Relaxed structures: CrTaS2Se2

Biaxial strain was applied to CrTaS2Se2 in the (0001) plane. Positive strain is tensile. The atoms and the rest of the lattice relaxed, so that the only stress is the imposed one.

CrTaS2Se2 (P3m1), relaxed in LDA (SIESTA):
{"group": "P3m1", "cell": {"a": 3.216, "c": 11.848}, "sites": [["Cr", "1c", "2/3", "1/3", 0.2564], ["S", "1a", 0, 0, 0.3713], ["S", "1c", "2/3", "1/3", 0.8866], ["Se", "1a", 0, 0, 0.1223], ["Se", "1c", "2/3", "1/3", 0.6074], ["Ta", "1a", 0, 0, 0.756]]}

CrTaS2Se2 (P3m1), -1.5% biaxial strain in the (0001) plane, relaxed in rev-vdW-DF2 (VASP):
{"group": "P3m1", "cell": {"a": 3.216, "c": 12.433}, "sites": [["Cr", "1c", "2/3", "1/3", 0.2544], ["S", "1a", 0, 0, 0.3665], ["S", "1c", "2/3", "1/3", 0.8837], ["Se", "1a", 0, 0, 0.1266], ["Se", "1c", "2/3", "1/3", 0.6127], ["Ta", "1a", 0, 0, 0.7561]]}

CrTaS2Se2 (P3m1), -0.75% biaxial strain in the (0001) plane, relaxed in rev-vdW-DF2 (VASP):
{"group": "P3m1", "cell": {"a": 3.24, "c": 12.395}, "sites": [["Cr", "1c", "2/3", "1/3", 0.2545], ["S", "1a", 0, 0, 0.3664], ["S", "1c", "2/3", "1/3", 0.8833], ["Se", "1a", 0, 0, 0.1268], ["Se", "1c", "2/3", "1/3", 0.613], ["Ta", "1a", 0, 0, 0.7561]]}

CrTaS2Se2 (P3m1), +0.75% biaxial strain in the (0001) plane, relaxed in rev-vdW-DF2 (VASP):
{"group": "P3m1", "cell": {"a": 3.289, "c": 12.314}, "sites": [["Cr", "1c", "2/3", "1/3", 0.2549], ["S", "1a", 0, 0, 0.3663], ["S", "1c", "2/3", "1/3", 0.8824], ["Se", "1a", 0, 0, 0.1272], ["Se", "1c", "2/3", "1/3", 0.6133], ["Ta", "1a", 0, 0, 0.7559]]}

CrTaS2Se2 (P3m1), +0.75% biaxial strain in the (0001) plane, relaxed in LDA (SIESTA):
{"group": "P3m1", "cell": {"a": 3.24, "c": 11.812}, "sites": [["Cr", "1c", "2/3", "1/3", 0.2566], ["S", "1a", 0, 0, 0.3712], ["S", "1c", "2/3", "1/3", 0.886], ["Se", "1a", 0, 0, 0.1227], ["Se", "1c", "2/3", "1/3", 0.6075], ["Ta", "1a", 0, 0, 0.7559]]}

CrTaS2Se2 (P3m1), +1.5% biaxial strain in the (0001) plane, relaxed in rev-vdW-DF2 (VASP):
{"group": "P3m1", "cell": {"a": 3.314, "c": 12.27}, "sites": [["Cr", "1c", "2/3", "1/3", 0.2551], ["S", "1a", 0, 0, 0.3662], ["S", "1c", "2/3", "1/3", 0.882], ["Se", "1a", 0, 0, 0.1275], ["Se", "1c", "2/3", "1/3", 0.6134], ["Ta", "1a", 0, 0, 0.7558]]}

CrTaS2Se2 (P3m1), +1.5% biaxial strain in the (0001) plane, relaxed in r2SCAN+rVV10 (VASP):
{"group": "P3m1", "cell": {"a": 3.321, "c": 12.393}, "sites": [["Cr", "1c", "2/3", "1/3", 0.2547], ["S", "1a", 0, 0, 0.3643], ["S", "1c", "2/3", "1/3", 0.8792], ["Se", "1a", 0, 0, 0.13], ["Se", "1c", "2/3", "1/3", 0.6162], ["Ta", "1a", 0, 0, 0.7556]]}

CrTaS2Se2 (P3m1), +1.5% biaxial strain in the (0001) plane, relaxed in LDA (SIESTA):
{"group": "P3m1", "cell": {"a": 3.264, "c": 11.78}, "sites": [["Cr", "1c", "2/3", "1/3", 0.2569], ["S", "1a", 0, 0, 0.3711], ["S", "1c", "2/3", "1/3", 0.8854], ["Se", "1a", 0, 0, 0.1231], ["Se", "1c", "2/3", "1/3", 0.6077], ["Ta", "1a", 0, 0, 0.7558]]}

CrTaS2Se2 (P3m1), +1.5% biaxial strain in the (0001) plane, other dimensions held, relaxed in rev-vdW-DF2 (VASP):
{"group": "P3m1", "cell": {"a": 3.314, "c": 12.357}, "sites": [["Cr", "1c", "2/3", "1/3", 0.255], ["S", "1a", 0, 0, 0.3655], ["S", "1c", "2/3", "1/3", 0.8812], ["Se", "1a", 0, 0, 0.1282], ["Se", "1c", "2/3", "1/3", 0.6143], ["Ta", "1a", 0, 0, 0.7559]]}

CrTaS2Se2 (P3m1), +1.5% biaxial strain in the (0001) plane, other dimensions held, relaxed in LDA (SIESTA):
{"group": "P3m1", "cell": {"a": 3.264, "c": 11.844}, "sites": [["Cr", "1c", "2/3", "1/3", 0.2568], ["S", "1a", 0, 0, 0.3705], ["S", "1c", "2/3", "1/3", 0.8848], ["Se", "1a", 0, 0, 0.1236], ["Se", "1c", "2/3", "1/3", 0.6084], ["Ta", "1a", 0, 0, 0.7558]]}
